Relaxed structures: Nb2CN

A uniaxial stress strained Nb2CN along [100]. Positive strain is tensile. Indices refer to the conventional cell of the ordered crystal (C2/m). On the cubic axes of the simpler crystal in which C and N aren't told apart, [100] is of the type <611>. The atoms and the rest of the lattice relaxed, so that the only stress is the imposed one.

Nb2CN (C2/m), relaxed in r2SCAN (VASP):
{"group": "C2/m", "cell": {"a": 13.713, "b": 3.15, "c": 6.315, "beta": 103.18}, "sites": [["C", "2c", 0, 0, 0.5], ["C", "4i", 0.1679, 0.5, 0.3328], ["N", "2a", 0, 0, 0], ["N", "4i", 0.1693, 0.5, 0.8382], ["Nb", "4i", 0.004, 0.5, 0.2639], ["Nb", "4i", 0.1602, 0, 0.0942], ["Nb", "4i", 0.1679, 0, 0.57]]}

Nb2CN (C2/m), +1.5% uniaxial strain along [100], relaxed in r2SCAN (VASP):
{"group": "C2/m", "cell": {"a": 13.919, "b": 3.141, "c": 6.305, "beta": 103.61}, "sites": [["C", "2c", 0, 0, 0.5], ["C", "4i", 0.1681, 0.5, 0.3327], ["N", "2a", 0, 0, 0], ["N", "4i", 0.1695, 0.5, 0.838], ["Nb", "4i", 0.0052, 0.5, 0.2645], ["Nb", "4i", 0.1586, 0, 0.092], ["Nb", "4i", 0.1685, 0, 0.5715]]}

Nb2CN (C2/m), +1.5% uniaxial strain along [100], relaxed in PBE (VASP):
{"group": "C2/m", "cell": {"a": 13.926, "b": 3.146, "c": 6.313, "beta": 103.71}, "sites": [["C", "2c", 0, 0, 0.5], ["C", "4i", 0.1675, 0.5, 0.3332], ["N", "2a", 0, 0, 0], ["N", "4i", 0.1697, 0.5, 0.838], ["Nb", "4i", 0.0046, 0.5, 0.2639], ["Nb", "4i", 0.1593, 0, 0.0923], ["Nb", "4i", 0.1688, 0, 0.5726]]}

Nb2CN (C2/m), +3% uniaxial strain along [100], relaxed in r2SCAN (VASP):
{"group": "C2/m", "cell": {"a": 14.124, "b": 3.131, "c": 6.293, "beta": 103.96}, "sites": [["C", "2c", 0, 0, 0.5], ["C", "4i", 0.1684, 0.5, 0.3324], ["N", "2a", 0, 0, 0], ["N", "4i", 0.1695, 0.5, 0.8378], ["Nb", "4i", 0.0067, 0.5, 0.2657], ["Nb", "4i", 0.1569, 0, 0.0899], ["Nb", "4i", 0.1692, 0, 0.5728]]}

Nb2CN (C2/m), +3% uniaxial strain along [100], relaxed in PBE (VASP):
{"group": "C2/m", "cell": {"a": 14.132, "b": 3.137, "c": 6.302, "beta": 104.11}, "sites": [["C", "2c", 0, 0, 0.5], ["C", "4i", 0.1677, 0.5, 0.3327], ["N", "2a", 0, 0, 0], ["N", "4i", 0.1701, 0.5, 0.8379], ["Nb", "4i", 0.006, 0.5, 0.2648], ["Nb", "4i", 0.1571, 0, 0.0896], ["Nb", "4i", 0.1695, 0, 0.574]]}

Nb2CN (C2/m), +4.5% uniaxial strain along [100], relaxed in r2SCAN (VASP):
{"group": "C2/m", "cell": {"a": 14.33, "b": 3.121, "c": 6.283, "beta": 104.24}, "sites": [["C", "2c", 0, 0, 0.5], ["C", "4i", 0.1688, 0.5, 0.3319], ["N", "2a", 0, 0, 0], ["N", "4i", 0.1693, 0.5, 0.8375], ["Nb", "4i", 0.0083, 0.5, 0.2669], ["Nb", "4i", 0.1551, 0, 0.0877], ["Nb", "4i", 0.1698, 0, 0.574]]}

Nb2CN (C2/m), +4.5% uniaxial strain along [100], relaxed in PBE (VASP):
{"group": "C2/m", "cell": {"a": 14.337, "b": 3.128, "c": 6.291, "beta": 104.43}, "sites": [["C", "2c", 0, 0, 0.5], ["C", "4i", 0.1679, 0.5, 0.3322], ["N", "2a", 0, 0, 0], ["N", "4i", 0.1702, 0.5, 0.8379], ["Nb", "4i", 0.0075, 0.5, 0.266], ["Nb", "4i", 0.1552, 0, 0.0871], ["Nb", "4i", 0.1705, 0, 0.5755]]}

Nb2CN (C2/m), +4.5% uniaxial strain along [100], other dimensions held, relaxed in r2SCAN (VASP):
{"group": "C2/m", "cell": {"a": 14.33, "b": 3.15, "c": 6.33, "beta": 103.76}, "sites": [["C", "2c", 0, 0, 0.5], ["C", "4i", 0.1689, 0.5, 0.3324], ["N", "2a", 0, 0, 0], ["N", "4i", 0.1687, 0.5, 0.8377], ["Nb", "4i", 0.0081, 0.5, 0.2674], ["Nb", "4i", 0.1554, 0, 0.0891], ["Nb", "4i", 0.1697, 0, 0.5729]]}

Nb2CN (C2/m), +4.5% uniaxial strain along [100], other dimensions held, relaxed in PBE (VASP):
{"group": "C2/m", "cell": {"a": 14.337, "b": 3.155, "c": 6.34, "beta": 103.86}, "sites": [["C", "2c", 0, 0, 0.5], ["C", "4i", 0.1681, 0.5, 0.3326], ["N", "2a", 0, 0, 0], ["N", "4i", 0.1695, 0.5, 0.8379], ["Nb", "4i", 0.0074, 0.5, 0.2666], ["Nb", "4i", 0.1555, 0, 0.0887], ["Nb", "4i", 0.1702, 0, 0.5742]]}
